Relaxed structures: ScB2

A uniaxial stress strained ScB2 along [11-20]. Positive strain is tensile. The atoms and the rest of the lattice relaxed, so that the only stress is the imposed one.

ScB2 (P6/mmm), relaxed in RPBE (SIESTA):
{"group": "P6/mmm", "cell": {"a": 3.161, "c": 3.529}, "sites": [["B", "2d", "1/3", "2/3", 0.5], ["Sc", "1a", 0, 0, 0]]}

ScB2 (P6/mmm), -1% uniaxial strain along [11-20], relaxed in PBEsol (Quantum ESPRESSO):
{"group": "Cmmm", "cell": {"a": 3.095, "b": 5.419, "c": 3.49}, "sites": [["B", "4j", 0, 0.3333, 0.5], ["Sc", "2a", 0, 0, 0]]}

ScB2 (P6/mmm), +1% uniaxial strain along [11-20], relaxed in PBEsol (Quantum ESPRESSO):
{"group": "Cmmm", "cell": {"a": 3.157, "b": 5.41, "c": 3.479}, "sites": [["B", "4j", 0, 0.3335, 0.5], ["Sc", "2a", 0, 0, 0]]}

ScB2 (P6/mmm), +2% uniaxial strain along [11-20], relaxed in PBEsol (Quantum ESPRESSO):
{"group": "Cmmm", "cell": {"a": 3.189, "b": 5.406, "c": 3.474}, "sites": [["B", "4j", 0, 0.3336, 0.5], ["Sc", "2a", 0, 0, 0]]}

ScB2 (P6/mmm), +2% uniaxial strain along [11-20], relaxed in PBE (VASP):
{"group": "Cmmm", "cell": {"a": 3.207, "b": 5.437, "c": 3.517}, "sites": [["B", "4j", 0, 0.3337, 0.5], ["Sc", "2a", 0, 0, 0]]}

ScB2 (P6/mmm), +2% uniaxial strain along [11-20], relaxed in r2SCAN (VASP):
{"group": "Cmmm", "cell": {"a": 3.209, "b": 5.44, "c": 3.526}, "sites": [["B", "4j", 0, 0.3338, 0.5], ["Sc", "2a", 0, 0, 0]]}

ScB2 (P6/mmm), +2% uniaxial strain along [11-20], relaxed in RPBE (SIESTA):
{"group": "Cmmm", "cell": {"a": 3.224, "b": 5.466, "c": 3.522}, "sites": [["B", "4j", 0, 0.3336, 0.5], ["Sc", "2a", 0, 0, 0]]}

ScB2 (P6/mmm), +2% uniaxial strain along [11-20], other dimensions held, relaxed in PBEsol (Quantum ESPRESSO):
{"group": "Cmmm", "cell": {"a": 3.189, "b": 5.415, "c": 3.484}, "sites": [["B", "4j", 0, 0.3336, 0.5], ["Sc", "2a", 0, 0, 0]]}
